Relaxed structures: SrCaTi2O6

In SrCaTi2O6, every Sr atom was replaced by Ba or Pb. Each began in the structure of SrCaTi2O6, and the atoms and the lattice relaxed within its symmetry.

SrCaTi2O6 (P4/mmm), unstable to distortion according to a learned potential, relaxed in LDA (GPAW):
{"group": "P4/mmm", "cell": {"a": 3.837, "c": 7.669}, "sites": [["Ca", "1b", 0, 0, 0.5], ["O", "1c", 0.5, 0.5, 0], ["O", "1d", 0.5, 0.5, 0.5], ["O", "4i", 0, 0.5, 0.2554], ["Sr", "1a", 0, 0, 0], ["Ti", "2h", 0.5, 0.5, 0.253]]}

BaCaTi2O6 (P4/mmm), unstable to distortion according to a learned potential, relaxed in LDA (GPAW):
{"group": "P4/mmm", "cell": {"a": 3.882, "c": 7.743}, "sites": [["Ba", "1a", 0, 0, 0], ["Ca", "1b", 0, 0, 0.5], ["O", "1c", 0.5, 0.5, 0], ["O", "1d", 0.5, 0.5, 0.5], ["O", "4i", 0, 0.5, 0.2639], ["Ti", "2h", 0.5, 0.5, 0.2578]]}

PbCaTi2O6 (P4/mmm), unstable to distortion according to a learned potential, relaxed in LDA (GPAW):
{"group": "P4/mmm", "cell": {"a": 3.847, "c": 7.704}, "sites": [["Ca", "1b", 0, 0, 0.5], ["O", "1c", 0.5, 0.5, 0], ["O", "1d", 0.5, 0.5, 0.5], ["O", "4i", 0, 0.5, 0.2611], ["Pb", "1a", 0, 0, 0], ["Ti", "2h", 0.5, 0.5, 0.255]]}

BaCaTi2O6 (P4/mmm), held on the lattice of SrCaTi2O6, relaxed in LDA (GPAW):
{"group": "P4/mmm", "cell": {"a": 3.837, "c": 7.669}, "sites": [["Ba", "1a", 0, 0, 0], ["Ca", "1b", 0, 0, 0.5], ["O", "1c", 0.5, 0.5, 0], ["O", "1d", 0.5, 0.5, 0.5], ["O", "4i", 0, 0.5, 0.2642], ["Ti", "2h", 0.5, 0.5, 0.2575]]}
